Relaxed structures: NaY2ScS4

A uniaxial stress strained NaY2ScS4 along [010]. Positive strain is tensile. Indices refer to the conventional cell of the ordered crystal (C2/m). On the hexagonal axes of the simpler crystal in which Na and Sc aren't told apart, [010] is of the type <11-20>. The atoms and the rest of the lattice relaxed, so that the only stress is the imposed one.

NaY2ScS4 (C2/m), -3% uniaxial strain along [010], relaxed in PBE:
{"group": "C2/m", "cell": {"a": 12.936, "b": 3.756, "c": 6.801, "beta": 101.2}, "sites": [["Na", "2a", 0, 0, 0], ["S", "4i", 0.1188, 0, 0.3837], ["S", "4i", 0.1258, 0.5, 0.8619], ["Sc", "2d", 0, 0.5, 0.5], ["Y", "4i", 0.2443, 0.5, 0.2507]]}

NaY2ScS4 (C2/m), -1.5% uniaxial strain along [010], relaxed in PBE:
{"group": "C2/m", "cell": {"a": 12.848, "b": 3.814, "c": 6.782, "beta": 100.88}, "sites": [["Na", "2a", 0, 0, 0], ["S", "4i", 0.1189, 0, 0.3837], ["S", "4i", 0.126, 0.5, 0.8617], ["Sc", "2d", 0, 0.5, 0.5], ["Y", "4i", 0.2442, 0.5, 0.2508]]}

NaY2ScS4 (C2/m), +1.5% uniaxial strain along [010], relaxed in PBE:
{"group": "C2/m", "cell": {"a": 12.685, "b": 3.93, "c": 6.745, "beta": 100.31}, "sites": [["Na", "2a", 0, 0, 0], ["S", "4i", 0.1191, 0, 0.3835], ["S", "4i", 0.1263, 0.5, 0.8611], ["Sc", "2d", 0, 0.5, 0.5], ["Y", "4i", 0.2439, 0.5, 0.2509]]}

NaY2ScS4 (C2/m), +3% uniaxial strain along [010], relaxed in PBE:
{"group": "C2/m", "cell": {"a": 12.611, "b": 3.988, "c": 6.726, "beta": 100.07}, "sites": [["Na", "2a", 0, 0, 0], ["S", "4i", 0.1192, 0, 0.3835], ["S", "4i", 0.1265, 0.5, 0.8608], ["Sc", "2d", 0, 0.5, 0.5], ["Y", "4i", 0.2438, 0.5, 0.251]]}

NaY2ScS4 (C2/m), +3% uniaxial strain along [010], other dimensions held, relaxed in PBE:
{"group": "C2/m", "cell": {"a": 12.764, "b": 3.988, "c": 6.763, "beta": 100.58}, "sites": [["Na", "2a", 0, 0, 0], ["S", "4i", 0.1194, 0, 0.3835], ["S", "4i", 0.1274, 0.5, 0.86], ["Sc", "2d", 0, 0.5, 0.5], ["Y", "4i", 0.2438, 0.5, 0.2512]]}
